Tetragonal MgSn2S3 from first principles

This crystal was built from CaSn2S3 (I4/mmm) by replacing Ca by Mg.

We optimised the atoms and lattice with plane-wave HSE06 in VASP, keeping the symmetry. For comparison we relaxed it with r2SCAN (VASP) and the machine-learned potential PET-OMAD-S.

Computing times, on virtual CPUs of a shared Intel Xeon server
Method | k-points | One run
HSE06 (VASP) | 4×4×4 | not given
r2SCAN (VASP) | 6×6×6 | not given
MN15-L (VASP) | 6×6×6 | not given
GLLB-SC (GPAW) | 6×6×6 | 4.3 min on 2 CPUs
PET-OMAD-S | n/a | under 1 s on 1 CPU
One run is the wall time to compute the 6-atom cell from scratch, at fixed geometry with those k-points, plus any analysis of its bands, orbitals and charges, which differs between methods. Semilocal runs correct the energies, forces and stresses of HSE06 (VASP) for a coarse k-mesh, and a single run's time leaves them out.

A machine-learned potential finds that this structure, once disturbed, distorts and gains at least 21 meV per atom. The formation energy's elemental references include the S8 molecule. The HSE06 k-mesh is coarse, which can put its gap about 0.05 eV off.

Band gap (eV): HSE06 gives 0.94, r2SCAN gives 0.69
Formation energy (eV/atom): HSE06 gives −0.701, r2SCAN gives −0.781, PET-OMAD-S gives −0.762
Volume per atom (Å³): HSE06 gives 23.39, r2SCAN gives 23.34, PET-OMAD-S gives 22.15
Harmonic-mean electron mass (m_e): r2SCAN gives 0.351
Harmonic-mean hole mass (m_e): r2SCAN gives 0.18
Highest TO phonon at Γ (cm⁻¹): PET-OMAD-S gives 320

In HSE06 the valence edge is mainly S p and Sn s. LDA in the program GPAW disagrees on the band gap, giving 0.20 eV. Local-orbital LDA in the program SIESTA disagrees on the band gap, giving 0.28 eV.

At 0 K, PBEsol in the program VASP finds it unstable against strain, though local-orbital LDA in the program SIESTA finds no imaginary vibration at the zone centre.

{"space_group": "I4/mmm (No. 139)", "abc_angstrom": [4.011, 4.011, 17.446], "angles": [90, 90, 90], "sites": [["S", "2b", 0, 0, 0.5], ["S", "4e", 0, 0, 0.1413], ["Mg", "2a", 0, 0, 0], ["Sn", "4e", 0, 0, 0.3466]]}

Mg has 6 S at 2.47 to 2.84 Å; Sn has 5 S at 2.68 to 2.84 Å.